Tetragonal HfNbSi2O8 from first principles

This crystal was derived from HfZrTi2O8 (P-4m2; itself made from HfO2 by substitution) by replacing Zr by Nb, then replacing Ti by Si.

VASP relaxed the cell in PBE, with PBE PAW potentials (O, Si, Nb_sv, Hf_pv), a 520 eV cutoff, Gaussian smearing of 0.1 eV. A copy was also relaxed with the machine-learned potential MACE-MPA-0.

Computing times, on virtual CPUs of a shared server
Method | k-points | One run
PBE (VASP) | 8×8×3 | 3.3 min on 1 CPU
MACE-MPA-0 | n/a | under 1 s on 1 CPU
One run is the wall time to compute the 12-atom cell from scratch, at fixed geometry with those k-points, plus any analysis of its bands, orbitals and charges, which differs between methods.

A machine-learned potential finds that this structure, once disturbed, distorts and gains at least 299 meV per atom. The density of states is a broadened average over interpolated bands, and can be 20% or more from the value at the Fermi level itself. The orbitals' densities at the program's own Fermi level add up to more than the PBE density of states. Two such values in three are over 10% too low, and some by half.

Property | Method and value
Formation energy (eV/atom) | PBE gives −2.367, MACE-MPA-0 gives −2.574
Volume per atom (Å³) | PBE gives 10.30, MACE-MPA-0 gives 10.10
Density of states within 0.4 eV of E_F (states/eV per atom) | PBE gives 0.23

It has no band gap in PBE, and the states at the Fermi level are mainly Nb d.

At 0 K, MACE-MPA-0 finds it unstable, with imaginary vibration at the zone centre (down to 167i cm⁻¹).

The crystal is tetragonal (P-4m2). Its primitive cell in extended XYZ format, in Å:
12
Lattice="3.3673 0 0 0 3.3673 0 0 0 10.9031" pbc="T T T"
O 0 1.684 3.463
O 1.684 0 4.454
O 1.684 0 1.957
O 0 1.684 0.886
O 0 1.684 8.946
O 1.684 0 10.017
O 1.684 0 7.44
O 0 1.684 6.45
Si 1.684 1.684 2.782
Si 1.684 1.684 8.121
Nb 0 0 0
Hf 0 0 5.452